Relaxed structures: Cs2NaGaF6

In Cs2NaGaF6, every Na atom was replaced by K, Rb, Ag or Tl. Each began in the structure of Cs2NaGaF6, and the atoms and the lattice relaxed within its symmetry.

Cs2NaGaF6 (Fm-3m), relaxed in PBE (GPAW):
{"group": "Fm-3m", "cell": {"a": 8.857}, "sites": [["Cs", "8c", 0.25, 0.25, 0.25], ["F", "24e", 0, 0, 0.2218], ["Ga", "4a", 0, 0, 0], ["Na", "4b", 0, 0, 0.5]]}

Cs2KGaF6 (Fm-3m), relaxed in PBE (GPAW):
{"group": "Fm-3m", "cell": {"a": 9.167}, "sites": [["Cs", "8c", 0.25, 0.25, 0.25], ["F", "24e", 0, 0, 0.2133], ["Ga", "4a", 0, 0, 0], ["K", "4b", 0, 0, 0.5]]}

Cs2RbGaF6 (Fm-3m), relaxed in PBE (GPAW):
{"group": "Fm-3m", "cell": {"a": 9.35}, "sites": [["Cs", "8c", 0.25, 0.25, 0.25], ["F", "24e", 0, 0, 0.2089], ["Ga", "4a", 0, 0, 0], ["Rb", "4b", 0, 0, 0.5]]}

Cs2AgGaF6 (Fm-3m), relaxed in PBE (GPAW):
{"group": "Fm-3m", "cell": {"a": 8.988}, "sites": [["Ag", "4b", 0, 0, 0.5], ["Cs", "8c", 0.25, 0.25, 0.25], ["F", "24e", 0, 0, 0.2181], ["Ga", "4a", 0, 0, 0]]}

Cs2TlGaF6 (Fm-3m), relaxed in PBE (GPAW):
{"group": "Fm-3m", "cell": {"a": 9.349}, "sites": [["Cs", "8c", 0.25, 0.25, 0.25], ["F", "24e", 0, 0, 0.2091], ["Ga", "4a", 0, 0, 0], ["Tl", "4b", 0, 0, 0.5]]}
